Relaxed structures: YRh

A uniaxial stress strained YRh along [001]. Positive strain is tensile. The atoms and the rest of the lattice relaxed, so that the only stress is the imposed one.

YRh (Pm-3m), -0.75% uniaxial strain along [001], relaxed in PBEsol (VASP):
{"group": "P4/mmm", "cell": {"a": 3.394, "c": 3.356}, "sites": [["Rh", "1a", 0, 0, 0], ["Y", "1d", 0.5, 0.5, 0.5]]}

YRh (Pm-3m), -1.5% uniaxial strain along [001], relaxed in PBEsol (VASP):
{"group": "P4/mmm", "cell": {"a": 3.404, "c": 3.331}, "sites": [["Rh", "1a", 0, 0, 0], ["Y", "1d", 0.5, 0.5, 0.5]]}

YRh (Pm-3m), -2.25% uniaxial strain along [001], relaxed in PBEsol (VASP):
{"group": "P4/mmm", "cell": {"a": 3.412, "c": 3.305}, "sites": [["Rh", "1a", 0, 0, 0], ["Y", "1d", 0.5, 0.5, 0.5]]}

YRh (Pm-3m), -2.25% uniaxial strain along [001], other dimensions held, relaxed in PBEsol (VASP):
{"group": "P4/mmm", "cell": {"a": 3.382, "c": 3.305}, "sites": [["Rh", "1a", 0, 0, 0], ["Y", "1d", 0.5, 0.5, 0.5]]}
